Relaxed structures: CoFeAl

In CoFeAl, every Fe atom was replaced by V, Ni, Cu or Ru. Each began in the structure of CoFeAl, and the atoms and the lattice relaxed within its symmetry.

CoFeAl (I4mm), spin-polarized, relaxed in BEEF-vdW (VASP):
{"group": "I4mm", "cell": {"a": 2.868, "c": 8.753}, "sites": [["Al", "2a", 0, 0, 0.3271], ["Co", "2a", 0, 0, 0.9956], ["Fe", "2a", 0, 0, 0.6499]]}

CoFeAl (I4mm), spin-polarized, relaxed in revTPSS (VASP):
{"group": "I4mm", "cell": {"a": 2.83, "c": 8.655}, "sites": [["Al", "2a", 0, 0, 0.3271], ["Co", "2a", 0, 0, 0.9963], ["Fe", "2a", 0, 0, 0.6491]]}

CoVAl (I4mm), relaxed in BEEF-vdW (VASP):
{"group": "I4mm", "cell": {"a": 2.776, "c": 9.768}, "sites": [["Al", "2a", 0, 0, 0.3345], ["Co", "2a", 0, 0, 0.9909], ["V", "2a", 0, 0, 0.6472]]}

CoVAl (I4mm), relaxed in revTPSS (VASP):
{"group": "I4mm", "cell": {"a": 2.739, "c": 9.711}, "sites": [["Al", "2a", 0, 0, 0.3351], ["Co", "2a", 0, 0, 0.9906], ["V", "2a", 0, 0, 0.6468]]}

CoNiAl (I4mm), spin-polarized, unstable to distortion according to a learned potential, relaxed in BEEF-vdW (VASP):
{"group": "I4mm", "cell": {"a": 2.854, "c": 8.659}, "sites": [["Al", "2a", 0, 0, 0.3245], ["Co", "2a", 0, 0, 0.9889], ["Ni", "2a", 0, 0, 0.6592]]}

CoNiAl (I4mm), spin-polarized, unstable to distortion according to a learned potential, relaxed in revTPSS (VASP):
{"group": "I4mm", "cell": {"a": 2.817, "c": 8.498}, "sites": [["Al", "2a", 0, 0, 0.3242], ["Co", "2a", 0, 0, 0.9903], ["Ni", "2a", 0, 0, 0.6581]]}

CoCuAl (I4mm), relaxed in BEEF-vdW (VASP):
{"group": "I4mm", "cell": {"a": 2.875, "c": 8.781}, "sites": [["Al", "2a", 0, 0, 0.3323], ["Co", "2a", 0, 0, 0.9844], ["Cu", "2a", 0, 0, 0.6559]]}

CoCuAl (I4mm), relaxed in revTPSS (VASP):
{"group": "I4mm", "cell": {"a": 2.832, "c": 8.585}, "sites": [["Al", "2a", 0, 0, 0.3311], ["Co", "2a", 0, 0, 0.9864], ["Cu", "2a", 0, 0, 0.6552]]}

CoRuAl (I4mm), spin-polarized, relaxed in BEEF-vdW (VASP):
{"group": "I4mm", "cell": {"a": 2.901, "c": 9.192}, "sites": [["Al", "2a", 0, 0, 0.3295], ["Co", "2a", 0, 0, 0.9872], ["Ru", "2a", 0, 0, 0.6559]]}

CoRuAl (I4mm), spin-polarized, relaxed in revTPSS (VASP):
{"group": "I4mm", "cell": {"a": 2.862, "c": 9.099}, "sites": [["Al", "2a", 0, 0, 0.33], ["Co", "2a", 0, 0, 0.9879], ["Ru", "2a", 0, 0, 0.6547]]}

CoVAl (I4mm), held on the lattice of CoFeAl, relaxed in PBEsol (VASP):
{"group": "I4mm", "cell": {"a": 2.791, "c": 8.771}, "sites": [["Al", "2a", 0, 0, 0.3328], ["Co", "2a", 0, 0, 0.9923], ["V", "2a", 0, 0, 0.6475]]}

CoVAl (I4mm), held on the lattice of CoFeAl, relaxed in BEEF-vdW (VASP):
{"group": "I4mm", "cell": {"a": 2.868, "c": 8.753}, "sites": [["Al", "2a", 0, 0, 0.332], ["Co", "2a", 0, 0, 0.9928], ["V", "2a", 0, 0, 0.6478]]}

CoVAl (I4mm), held on the lattice of CoFeAl, relaxed in revTPSS (VASP):
{"group": "I4mm", "cell": {"a": 2.829, "c": 8.655}, "sites": [["Al", "2a", 0, 0, 0.3324], ["Co", "2a", 0, 0, 0.9922], ["V", "2a", 0, 0, 0.6479]]}
